Computed properties of PtCdAgZn (P4mm)

PtCdAgZn was derived from PtAuAgZn (P4mm) by replacing Au by Cd.

We optimised the atoms and lattice with plane-wave r2SCAN in our DFT code, keeping the symmetry. For comparison we relaxed it with the hybrid HSE06 (our DFT code).

Computing times, on virtual CPUs of a shared AMD EPYC server
Method | k-points | One run
r2SCAN (our DFT code) | 12×12×5 | 53 s on 1 CPU
HSE06 (our DFT code) | 10×10×4 | 37 s on 4 CPUs
HSE03+SOC (our DFT code) | 10×10×4 | 1.7 min on 12 CPUs
One run is the wall time to compute the 4-atom cell from scratch, at fixed geometry with those k-points, plus any analysis of its bands, orbitals and charges, which differs between methods.

The plasma energy is the unscreened one, from the bands' slopes on the Fermi surface, which was sampled on a fine grid of its own, and not on the k-mesh. It is not the plasmon's energy, which is shifted by transitions between bands. Among metals that have been measured, Drude fits to optical data mostly come within 10% of such values for simple and noble metals. They are up to about 40% lower for transition metals and their compounds, and lower still for strongly correlated ones. The mean over directions is a root mean square. Spin-orbit coupling can matter with Pt: in tests on metals with 5d elements, it lowered the plasma energy by 5% typically and 17% at most. The resistivity is only the part that phonons cause in a perfect, ordered crystal, by the Boltzmann equation with harmonic phonons and no thermal expansion. In tests, half of 74 compounds measured 1.1 to 2 times r2SCAN's value, or 1.2 to 2.1 times PBEsol's, in part from their defects. A quarter measured more, carbides often several times as much, and a few about a third less than was computed. Spin-orbit coupling is left out, and can matter with Pt: in tests with Ta, W, Re, Ir and Pt, leaving it out put the resistivity 4 to 36% low. The mean over directions is the inverse of the mean conductivity, and is near a polycrystal's value. HSE06 tends to make a metal's bands too wide and its moments too large, so a GGA is often nearer to measurement.

data_PtCdAgZn
_symmetry_space_group_name_H-M 'P4mm'
_symmetry_Int_Tables_number 99
_cell_length_a 2.954
_cell_length_b 2.954
_cell_length_c 7.67
_cell_angle_alpha 90
_cell_angle_beta 90
_cell_angle_gamma 90
loop_
_atom_site_label
_atom_site_fract_x
_atom_site_fract_y
_atom_site_fract_z
Zn1 0.5 0.5 0.8046
Ag1 0.5 0.5 0.2601
Pt1 0 0 0.0016
Cd1 0 0 0.532

Property | r2SCAN | HSE06
Formation energy (eV/atom) | −0.175 | −0.226
Volume per atom (Å³) | 16.73 | 17.05
Resistivity from phonons at 300 K (mean over directions), in μΩ cm | 8.04 | n/a
Drude plasma energy (mean over directions), in eV | 7.04 | n/a

It has no band gap in r2SCAN. It has none in HSE06 or HSE03+SOC either. rSCAN in the program GPAW has no result, as it relaxes the crystal to another structure.

At 0 K, r2SCAN finds no imaginary vibration in a supercell of 200 atoms.